Computed properties of SrLaPd4As4 (C2/m)

The starting structure is that of SrPd2As2 (I4/mmm), with 1/2 of the Sr replaced by La in one ordered arrangement.

Method
The geometry is from PBEsol (VASP, 450 eV cutoff) under symmetry constraints. Values from the machine-learned potential PET-OMat-S follow a separate relaxation.

Computing times, on virtual CPUs of a shared server
Method | k-points | One run
PBEsol (VASP) | 8×8×4 | 5.2 min on 2 CPUs
PET-OMat-S | n/a | under 1 s on 1 CPU
One run is the wall time to compute the 10-atom cell from scratch, at fixed geometry with those k-points, plus any analysis of its bands, orbitals and charges, which differs between methods.

The density of states is a broadened average over interpolated bands, and can be 20% or more from the value at the Fermi level itself.

Properties
Property | PBEsol | PET-OMat-S
Formation energy (eV/atom) | −0.868 | −0.836
Volume per atom (Å³) | 19.21 | 20.19
Density of states at E_F (states/eV per atom) | 0.38 | n/a
Highest phonon at Γ (cm⁻¹) | 229 | 214

It has no band gap in PBEsol, and the states at the Fermi level are mainly Pd d and As p.

Stability
At 0 K, PBEsol finds no imaginary vibration at the zone centre, though PET-OMat-S finds it unstable against strain.

Structure
data_SrLaPd4As4
_symmetry_space_group_name_H-M 'C2/m'
_symmetry_Int_Tables_number 12
_cell_length_a 11.174
_cell_length_b 4.317
_cell_length_c 8.638
_cell_angle_alpha 90
_cell_angle_beta 112.76
_cell_angle_gamma 90
loop_
_atom_site_label
_atom_site_fract_x
_atom_site_fract_y
_atom_site_fract_z
As1 0.6229 0 0.3091
As2 0.3781 0 0.1873
Sr1 0 0 0.5
Pd1 0.7501 0 0.1241
Pd2 0.2495 0 0.3744
La1 0 0 0